Relaxed structures: W2MoO9

Hydrostatic pressure was applied to W2MoO9. The atoms and the lattice relaxed at each pressure.

W2MoO9 (P4/mmm), unstable to distortion according to a learned potential, relaxed in r2SCAN (VASP):
{"group": "P4/mmm", "cell": {"a": 3.803, "c": 11.41}, "sites": [["Mo", "1a", 0, 0, 0], ["O", "1b", 0, 0, 0.5], ["O", "2f", 0, 0.5, 0], ["O", "2g", 0, 0, 0.1661], ["O", "4i", 0, 0.5, 0.3329], ["W", "2g", 0, 0, 0.333]]}

W2MoO9 (P4/mmm), unstable to distortion according to a learned potential, relaxed in LDA (SIESTA):
{"group": "P4/mmm", "cell": {"a": 3.776, "c": 11.328}, "sites": [["Mo", "1a", 0, 0, 0], ["O", "1b", 0, 0, 0.5], ["O", "2f", 0, 0.5, 0], ["O", "2g", 0, 0, 0.1666], ["O", "4i", 0, 0.5, 0.3332], ["W", "2g", 0, 0, 0.3331]]}

W2MoO9 (P4/mmm), at 2 GPa, relaxed in r2SCAN (VASP):
{"group": "P4/mmm", "cell": {"a": 3.793, "c": 11.379}, "sites": [["Mo", "1a", 0, 0, 0], ["O", "1b", 0, 0, 0.5], ["O", "2f", 0, 0.5, 0], ["O", "2g", 0, 0, 0.1661], ["O", "4i", 0, 0.5, 0.3329], ["W", "2g", 0, 0, 0.333]]}

W2MoO9 (P4/mmm), at 2 GPa, relaxed in PBEsol (VASP):
{"group": "P4/mmm", "cell": {"a": 3.792, "c": 11.376}, "sites": [["Mo", "1a", 0, 0, 0], ["O", "1b", 0, 0, 0.5], ["O", "2f", 0, 0.5, 0], ["O", "2g", 0, 0, 0.1661], ["O", "4i", 0, 0.5, 0.3329], ["W", "2g", 0, 0, 0.3329]]}

W2MoO9 (P4/mmm), at 2 GPa, relaxed in LDA (SIESTA):
{"group": "P4/mmm", "cell": {"a": 3.767, "c": 11.299}, "sites": [["Mo", "1a", 0, 0, 0], ["O", "1b", 0, 0, 0.5], ["O", "2f", 0, 0.5, 0], ["O", "2g", 0, 0, 0.1666], ["O", "4i", 0, 0.5, 0.3332], ["W", "2g", 0, 0, 0.3331]]}

W2MoO9 (P4/mmm), at 4 GPa, relaxed in r2SCAN (VASP):
{"group": "P4/mmm", "cell": {"a": 3.784, "c": 11.35}, "sites": [["Mo", "1a", 0, 0, 0], ["O", "1b", 0, 0, 0.5], ["O", "2f", 0, 0.5, 0], ["O", "2g", 0, 0, 0.1661], ["O", "4i", 0, 0.5, 0.3329], ["W", "2g", 0, 0, 0.333]]}

W2MoO9 (P4/mmm), at 4 GPa, relaxed in PBEsol (VASP):
{"group": "P4/mmm", "cell": {"a": 3.782, "c": 11.346}, "sites": [["Mo", "1a", 0, 0, 0], ["O", "1b", 0, 0, 0.5], ["O", "2f", 0, 0.5, 0], ["O", "2g", 0, 0, 0.166], ["O", "4i", 0, 0.5, 0.3328], ["W", "2g", 0, 0, 0.3329]]}

W2MoO9 (P4/mmm), at 4 GPa, relaxed in LDA (SIESTA):
{"group": "P4/mmm", "cell": {"a": 3.758, "c": 11.272}, "sites": [["Mo", "1a", 0, 0, 0], ["O", "1b", 0, 0, 0.5], ["O", "2f", 0, 0.5, 0], ["O", "2g", 0, 0, 0.1666], ["O", "4i", 0, 0.5, 0.3332], ["W", "2g", 0, 0, 0.3331]]}

W2MoO9 (P4/mmm), at 8 GPa, relaxed in r2SCAN (VASP):
{"group": "P4/mmm", "cell": {"a": 3.765, "c": 11.294}, "sites": [["Mo", "1a", 0, 0, 0], ["O", "1b", 0, 0, 0.5], ["O", "2f", 0, 0.5, 0], ["O", "2g", 0, 0, 0.166], ["O", "4i", 0, 0.5, 0.3328], ["W", "2g", 0, 0, 0.3329]]}

W2MoO9 (P4/mmm), at 8 GPa, relaxed in PBEsol (VASP):
{"group": "P4/mmm", "cell": {"a": 3.763, "c": 11.289}, "sites": [["Mo", "1a", 0, 0, 0], ["O", "1b", 0, 0, 0.5], ["O", "2f", 0, 0.5, 0], ["O", "2g", 0, 0, 0.1659], ["O", "4i", 0, 0.5, 0.3328], ["W", "2g", 0, 0, 0.3329]]}

W2MoO9 (P4/mmm), at 8 GPa, relaxed in LDA (SIESTA):
{"group": "P4/mmm", "cell": {"a": 3.74, "c": 11.22}, "sites": [["Mo", "1a", 0, 0, 0], ["O", "1b", 0, 0, 0.5], ["O", "2f", 0, 0.5, 0], ["O", "2g", 0, 0, 0.1665], ["O", "4i", 0, 0.5, 0.3331], ["W", "2g", 0, 0, 0.3331]]}
